Relaxed structures: TaNbO5

In strained TaNbO5, one Ta atom in 4 was replaced by Ru, Hf or W. All runs used one cell of 28 atoms, in which the atoms and the lattice normal to the strained plane relaxed.

TaNbO5 (Pm), under +2.4% of biaxial strain in the (001) plane (on the ordered crystal's own axes), relaxed in PBEsol:
{"group": "Pm", "cell": {"a": 3.931, "b": 3.945, "c": 6.707, "beta": 106.95}, "sites": [["Nb", "1a", 0.3538, 0, 0.2079], ["O", "1a", 0.1825, 0, 0.8643], ["O", "1a", 0.5001, 0, 0.4996], ["O", "1a", 0.8155, 0, 0.1317], ["O", "1b", 0.3479, 0.5, 0.1978], ["O", "1b", 0.6502, 0.5, 0.7991], ["Ta", "1a", 0.6502, 0, 0.7996]]}

Ru substituting for Ta in TaNbO5 (Pm), under +2.4% of biaxial strain in the (001) plane (on the ordered crystal's own axes), 1 in 4, spin-polarized, relaxed in PBEsol:
28
Lattice="2.0014 3.9446 -6.3564 -2.0014 3.9446 6.3564 5.8595 0 6.3833" pbc="T T T"
O 4.966 3.945 -3.121
Nb 0.987 3.945 -1.416
O 0.975 1.958 -1.286
Nb 4.907 3.945 -1.251
O 0.975 5.931 -1.286
O 2.952 3.945 -0.833
O 6.896 3.945 -0.797
O 0.948 3.945 0.872
O 4.876 3.945 0.943
Ru 6.876 3.945 1.204
O 2.936 1.972 1.301
Ta 2.948 3.945 1.29
O 2.936 5.917 1.301
O -0.977 3.945 3.148
O 2.85 3.945 3.211
O 6.867 3.945 3.166
Nb -0.986 3.945 5.063
Nb 2.919 3.945 5.066
O 2.932 1.972 5.167
O 2.932 5.917 5.167
O 4.869 3.945 5.521
O 0.951 3.945 5.552
O -0.995 3.945 7.255
O 2.936 3.945 7.278
O 4.877 1.868 7.588
Ta 4.887 3.945 7.639
O 4.877 6.021 7.588
Ta 0.919 3.945 7.682

W substituting for Ta in TaNbO5 (Pm), under +2.4% of biaxial strain in the (001) plane (on the ordered crystal's own axes), 1 in 4, relaxed in PBEsol:
28
Lattice="1.9991 3.9446 -6.3913 -1.9991 3.9446 6.3913 5.8619 0 6.4212" pbc="T T T"
O 0.984 1.978 -1.307
Nb 0.994 3.945 -1.312
Nb 4.931 3.945 -1.309
O 0.984 5.911 -1.307
O 2.962 3.945 -0.816
O 6.882 3.945 -0.78
O 0.976 3.945 0.87
O 4.958 3.945 0.942
O 2.936 1.972 1.289
Ta 2.944 3.945 1.296
W 6.879 3.945 1.325
O 2.936 5.917 1.289
O 2.919 3.945 3.211
O 6.88 3.945 3.164
O 2.918 1.973 5.149
Nb -1.016 3.945 5.056
Nb 2.916 3.945 5.086
O 2.918 5.916 5.149
O 0.934 3.945 5.58
O 4.885 3.945 5.572
O -1.073 3.945 7.309
O 2.91 3.945 7.304
O 4.874 1.928 7.685
Ta 0.947 3.945 7.685
Ta 4.872 3.945 7.694
O 4.874 5.961 7.685
O 0.945 3.945 9.606
O 4.86 3.945 9.595
